Computed properties of TiIrZnCu (F-43m)

TiIrZnCu was derived from TiIrPdCu (F-43m) by replacing Pd by Zn.

r2SCAN: meta-GGA DFT (our DFT code), gave the structure
HSE06: hybrid DFT (our DFT code), relaxed for itself
PBEsol: plane-wave DFT (our DFT code), relaxed for itself
RPA@r2SCAN: random-phase approximation (VASP), at the r2SCAN geometry

Computing times, on virtual CPUs of a shared AMD EPYC server
Method | k-points | One run
r2SCAN (our DFT code) | 11×11×11 | 32 s on 1 CPU
r2SCAN (GPAW) | 11×11×11 | not given
PBEsol (our DFT code) | 11×11×11 | 22 s on 1 CPU
r2SCAN+SOC (our DFT code) | 11×11×11 | 65 s on 1 CPU
rMS-RPBEl (VASP) | 11×11×11 | not given
HSE12s (our DFT code) | 9×9×9 | 40 s on 4 CPUs
HSE06 (our DFT code) | 9×9×9 | 33 s on 4 CPUs
RPA@r2SCAN (VASP) | n/a | not given
One run is the wall time to compute the 4-atom cell from scratch, at fixed geometry with those k-points, plus any analysis of its bands, orbitals and charges, which differs between methods. The RPA's time for a cell covers about twenty starts of its program, on the primitive cell and several k-meshes, which count as one run.

A machine-learned potential finds that this structure, once disturbed, distorts and gains at least 105 meV per atom. The RPA's numerical error is about 5 meV per atom in a crystal with a clear gap and 15 in one without, or at times three times that, so it doesn't resolve smaller differences. The Fermi velocity is from interpolated bands, which at times puts it 10 to 20% too low. HSE06 tends to make a metal's bands too wide and its moments too large, so a GGA is often nearer to measurement. The density of states is a broadened average over interpolated bands, and can be 20% or more from the value at the Fermi level itself.

The crystal is cubic (F-43m). Its primitive cell in POSCAR format:
TiIrZnCu
1.0
0 3.0277 3.0277
3.0277 0 3.0277
3.0277 3.0277 0
Ti Cu Zn Ir
1 1 1 1
Direct
0 0 0
0.5 0.5 0.5
0.25 0.25 0.25
0.75 0.75 0.75

Property | r2SCAN | HSE06 | PBEsol | RPA@r2SCAN
Formation energy (eV/atom) | −0.323 | −0.315 | −0.270 | −0.277
Volume per atom (Å³) | 13.88 | 13.99 | 13.67 | n/a
Density of states at E_F (states/eV per atom) | 0.83 | 0.67 | 0.90 | n/a
Highest phonon at Γ (cm⁻¹) | n/a | 266 | 266 | n/a
Mean Fermi velocity (10⁵ m/s) | 3.6 | 4.5 | 3.3 | n/a

It has no band gap in r2SCAN, and the states at the Fermi level are mainly Ti d and Ir d. It has none in HSE12s or HSE06 either. Local-orbital vdW-DF2 in the program SIESTA disagrees on the volume per atom, giving 15.09 Å³.

At 0 K, PBEsol finds it unstable against strain, though HSE06 finds no imaginary vibration at the zone centre.